Crystal record: Ca5Mn4O12 (P-62m)

The starting structure is that of Sr5ZnPb3O12 (P31m), with Zn replaced by Mn, Pb replaced by Mn, and Sr replaced by Ca.

VASP relaxed the atoms and the lattice in PBE+U, with PBE PAW potentials (O, Ca_pv, Mn_pv), a 520 eV cutoff, Gaussian smearing of 0.05 eV, U = 3.9 eV on Mn d and 3×3×7 k-points along the computed cell's own vectors. r2SCAN was run once at that geometry, with no U, from the same starting spins. The spins are collinear and spin–orbit coupling is left out, so no moment has an orbital part. An atom's moment is the part within a sphere round it, so the atoms' moments needn't add up to the cell's. In a test, such moments on V to Ni lay typically 0.2 to 0.4 μB from measured ordered moments. In a test, a search of spin orders like the one below ended with antiparallel spins for three in four known antiferromagnets, and with parallel ones for seven in eight ferromagnets.

Computing times, on virtual CPUs of a shared Intel Xeon server
Method | k-points | Work | Runs | Total CPU time
PBE+U (VASP) | 3×3×7 | 1 cell of 21 atoms, relaxed | 4 | 48 min
r2SCAN (VASP) | 3×3×7 | 1 cell of 21 atoms, fixed geometry | 1 | 25 min
A total includes any relaxation, mostly from another method's geometry, and further runs for band edges, spin states, other properties or references, whose cells and meshes can differ.

The atoms moved far, or the cell changed much in shape, as it relaxed. So its bonds may not be those of the starting structure. The PBE+U formation energy is against the pure elements, each relaxed by the same method but with no U on Mn. It includes the fitted corrections of Wang et al. (2021) that the Materials Project uses: −0.687 eV for each O and −1.668 eV for each Mn. In a test on known compounds, such values lay typically 0.05 eV per atom from measured enthalpies, and over 0.18 in one case of ten. It doesn't show whether the crystal is stable against other compounds.

The crystal is hexagonal, P-62m (No. 189), with a = 9.493 Å, c = 3.100 Å. These and the sites are of the conventional cell, and the computed one has 21 atoms.

Element | Site | Position | Spin moment in PBE+U (μB) | Spin moment in r2SCAN (μB)
O | 3f | 0, 0.8286, 0 | −0.05 | 0.02
O | 6k | 0.2067, 0.4386, 1/2 | −0.01 | 0.03
O | 3f | 0, 0.5510, 0 | −0.14 | −0.05
Ca | 2c | 1/3, 2/3, 0 | 0.03 | 0.03
Ca | 3f | 0, 0.3084, 0 | 0.01 | 0.02
Mn | 1b | 0, 0, 1/2 | 4.53 | 4.42
Mn | 3g | 0, 0.6730, 1/2 | 3.25 | 3.00

Net spin moment of the 21-atom cell: PBE+U gives 14.00 μB, r2SCAN gives 14.00 μB
Formation energy: PBE+U gives −2.586 eV/atom
Volume: PBE+U gives 11.52 Å³ per atom

In PBE+U the state given has parallel spins, and a gap at the computed k-points. Its spins started with sizes of 5 μB on Mn. The crystal was first relaxed from a start with parallel spins, and two other patterns of signs were then tried at that geometry. The first state is the one given. The nearest other had antiparallel spins that don't cancel, with a net moment of 8.00 μB for this cell, and lay 15 meV per atom of Mn above it. An order that wasn't tried may lie lower. The relaxation kept the symmetry of the atoms and their starting spins. Any distortions of under 0.02 Å were then averaged out. The crystal started in the space group P31m and ended in P-62m.